Relaxed structures: GaAlO3

A uniaxial stress strained GaAlO3 along [100]. Positive strain is tensile. Indices refer to the conventional cell of the ordered crystal (Cm). The atoms and the rest of the lattice relaxed, so that the only stress is the imposed one.

GaAlO3 (Cm), +1.5% uniaxial strain along [100], relaxed in PBE (VASP):
10
Lattice="0 2.9988 -0.0001 1.3975 0.0001 -5.5948 -6.1847 -1.4995 -0.0155" pbc="T T T"
O -2.936 1.5 -5.06
Ga -0.027 0.001 -4.462
O 0.99 1.5 -4.132
Ga -3.271 0 -3.839
O -1.359 0 -3.118
O -3.422 1.499 -2.367
Al -1.507 1.499 -1.769
O -5.772 0 -1.452
Al -4.821 1.499 -1.187
O -1.811 0 -0.665

GaAlO3 (Cm), +3% uniaxial strain along [100], relaxed in PBE (VASP):
10
Lattice="0.0001 2.987 -0.0001 1.4061 0.0001 -5.5678 -6.2761 -1.4936 -0.0293" pbc="T T T"
O -3.004 1.494 -5.05
Ga -0.025 0.001 -4.43
O 1.005 1.494 -4.108
Ga -3.331 0 -3.829
O -1.39 0 -3.113
O -3.478 1.493 -2.361
Al -1.529 1.493 -1.766
O -5.865 0 -1.467
Al -4.903 1.493 -1.203
O -1.829 0 -0.66

GaAlO3 (Cm), +4.5% uniaxial strain along [100], relaxed in PBE (VASP):
10
Lattice="0.0001 2.9754 0 1.4155 0.0001 -5.5432 -6.3675 -1.4878 -0.0428" pbc="T T T"
O -3.07 1.488 -5.04
Ga -0.025 0 -4.403
O 1.017 1.488 -4.088
Ga -3.394 0 -3.818
O -1.418 0 -3.108
O -3.536 1.487 -2.357
Al -1.547 1.488 -1.764
O -5.956 0 -1.479
Al -4.983 1.487 -1.216
O -1.847 0 -0.657

GaAlO3 (Cm), +4.5% uniaxial strain along [100], other dimensions held, relaxed in PBE (VASP):
10
Lattice="0.0002 3.0113 0.0001 1.4539 -0.0002 -5.6235 -6.3676 -1.5061 0.0006" pbc="T T T"
O -3.058 1.505 -5.07
Ga -0.007 0 -4.465
O 1.024 1.506 -4.147
Ga -3.379 -0.001 -3.84
O -1.397 0 -3.14
O -3.519 1.505 -2.36
Al -1.524 1.505 -1.777
O -5.926 -0.001 -1.458
Al -4.965 1.505 -1.191
O -1.816 0 -0.665
